Computed properties of Ta2FeCoCu4 (Cmmm)

This crystal was built from TaCoNi2 (I4/mmm) by replacing 50% of the Co by Fe in an ordered pattern, then replacing Ni by Cu.

How was it computed?
Structure relaxed by r2SCAN in a DFT program. Relaxed separately: the hybrid HSE06, PBEsol and the machine-learned potential PET-OMat-S.

Computing times, on virtual CPUs of a shared Intel Xeon server
Method | k-points | One run
r2SCAN | 9×9×7 | 2.2 min on 1 CPU
PBEsol | 9×9×7 | 1.9 min on 1 CPU
r2SCAN (second run) | 9×9×7 | 1.7 min on 1 CPU
HSE06 | 7×7×6 | 84 s on 6 CPUs
PET-OMat-S | n/a | under 1 s on 1 CPU
PBEsol+DMFT (w2dynamics) | 8×8×8 | not given
One run is the wall time to compute the 8-atom cell from scratch, at fixed geometry with those k-points, plus any analysis of its bands, orbitals and charges, which differs between methods. DMFT's k-points and times are for primitive cells, which can have fewer atoms, and one run covers its bands and all the iterations of its loop.

The properties listed below are for a state with no moment on Co or Fe. HSE06 tends to make a metal's bands too wide and its moments too large, so a GGA is often nearer to measurement. The density of states is a broadened average over interpolated bands, and can be 20% or more from the value at the Fermi level itself.

What does the calculation predict?
Formation energy (eV/atom): r2SCAN gives 0.115, HSE06 gives 0.332, PBEsol gives −0.012, PET-OMat-S gives 0.012
Volume per atom (Å³): r2SCAN gives 12.57, HSE06 gives 12.62, PBEsol gives 12.43, PET-OMat-S gives 12.88
Bulk modulus (GPa): PBEsol gives 218, PET-OMat-S gives 188
Density of states at E_F (states/eV per atom): r2SCAN gives 0.44, HSE06 gives 0.30, PBEsol gives 0.48
Shear modulus (GPa): PBEsol gives 51, PET-OMat-S gives 46
Debye temperature from elasticity (K): PBEsol gives 296, PET-OMat-S gives 285

It has no band gap in r2SCAN. It has none in HSE06 either. Dynamical mean-field theory (PBEsol+DMFT in w2dynamics; U = 7.3 eV and J = 0.88 eV on Co d; U = 6.6 eV and J = 0.82 eV on Fe d) describes the paramagnet at 600 K. Such results depend on U and J. The paramagnet is a Fermi liquid. It has a mass enhancement of 1.1 and no large unscreened d moment.

What is known of its stability?
At 0 K, r2SCAN finds a vibration that is very soft or unstable, though PBEsol finds no imaginary vibration at the zone centre. In r2SCAN it is unstable against its elements.

Where are the atoms?
The crystal is orthorhombic (Cmmm). Its primitive cell in POSCAR format:
Ta2FeCoCu4
1.0
-1.7637 1.7637 -4.0363
1.7637 -1.7637 -4.0363
-3.5302 -3.5302 0
Fe Co Cu Ta
1 1 4 2
Direct
0.5 0.5 0
0 0 0.5
0 0.5 0.7503
0.5 0 0.2497
0.5 0 0.7503
0 0.5 0.2497
0 0 0
0.5 0.5 0.5